Relaxed structures: GaAl2N3

In GaAl2N3, every Ga atom was replaced by B, Sc, Y or In. Each began in the structure of GaAl2N3, and the atoms and the lattice relaxed within its symmetry.

BAl2N3 (Immm), unstable to distortion according to a learned potential, relaxed in PBEsol (VASP):
{"group": "Immm", "cell": {"a": 2.708, "b": 4.003, "c": 8.174}, "sites": [["Al", "4j", 0, 0.5, 0.3369], ["B", "2d", 0, 0.5, 0], ["N", "2a", 0, 0, 0], ["N", "4i", 0, 0, 0.3494]]}

BAl2N3 (Immm), unstable to distortion according to a learned potential, relaxed in LDA (SIESTA):
{"group": "Immm", "cell": {"a": 2.694, "b": 3.967, "c": 8.132}, "sites": [["Al", "4j", 0, 0.5, 0.3368], ["B", "2d", 0, 0.5, 0], ["N", "2a", 0, 0, 0], ["N", "4i", 0, 0, 0.3491]]}

ScAl2N3 (Immm), relaxed in PBEsol (VASP):
{"group": "Immm", "cell": {"a": 2.955, "b": 4.291, "c": 8.858}, "sites": [["Al", "4j", 0, 0.5, 0.3323], ["N", "2a", 0, 0, 0], ["N", "4i", 0, 0, 0.3206], ["Sc", "2d", 0, 0.5, 0]]}

ScAl2N3 (Immm), relaxed in LDA (SIESTA):
{"group": "Immm", "cell": {"a": 2.937, "b": 4.253, "c": 8.796}, "sites": [["Al", "4j", 0, 0.5, 0.3326], ["N", "2a", 0, 0, 0], ["N", "4i", 0, 0, 0.3211], ["Sc", "2d", 0, 0.5, 0]]}

YAl2N3 (Immm), unstable to distortion according to a learned potential, relaxed in LDA (SIESTA):
{"group": "Immm", "cell": {"a": 3.009, "b": 4.539, "c": 9.098}, "sites": [["Al", "4j", 0, 0.5, 0.3313], ["N", "2a", 0, 0, 0], ["N", "4i", 0, 0, 0.3102], ["Y", "2d", 0, 0.5, 0]]}

InAl2N3 (Immm), unstable to distortion according to a learned potential, relaxed in PBEsol (VASP):
{"group": "Immm", "cell": {"a": 2.996, "b": 4.329, "c": 9.1}, "sites": [["Al", "4j", 0, 0.5, 0.3297], ["In", "2d", 0, 0.5, 0], ["N", "2a", 0, 0, 0], ["N", "4i", 0, 0, 0.3143]]}

InAl2N3 (Immm), unstable to distortion according to a learned potential, relaxed in LDA (SIESTA):
{"group": "Immm", "cell": {"a": 2.982, "b": 4.304, "c": 9.057}, "sites": [["Al", "4j", 0, 0.5, 0.3299], ["In", "2d", 0, 0.5, 0], ["N", "2a", 0, 0, 0], ["N", "4i", 0, 0, 0.3142]]}

ScAl2N3 (Immm), held on the lattice of GaAl2N3, relaxed in PBEsol (VASP):
{"group": "Immm", "cell": {"a": 2.905, "b": 4.107, "c": 8.719}, "sites": [["Al", "4j", 0, 0.5, 0.3325], ["N", "2a", 0, 0, 0], ["N", "4i", 0, 0, 0.3207], ["Sc", "2d", 0, 0.5, 0]]}

ScAl2N3 (Immm), held on the lattice of GaAl2N3, relaxed in LDA (SIESTA):
{"group": "Immm", "cell": {"a": 2.89, "b": 4.086, "c": 8.674}, "sites": [["Al", "4j", 0, 0.5, 0.3328], ["N", "2a", 0, 0, 0], ["N", "4i", 0, 0, 0.3212], ["Sc", "2d", 0, 0.5, 0]]}
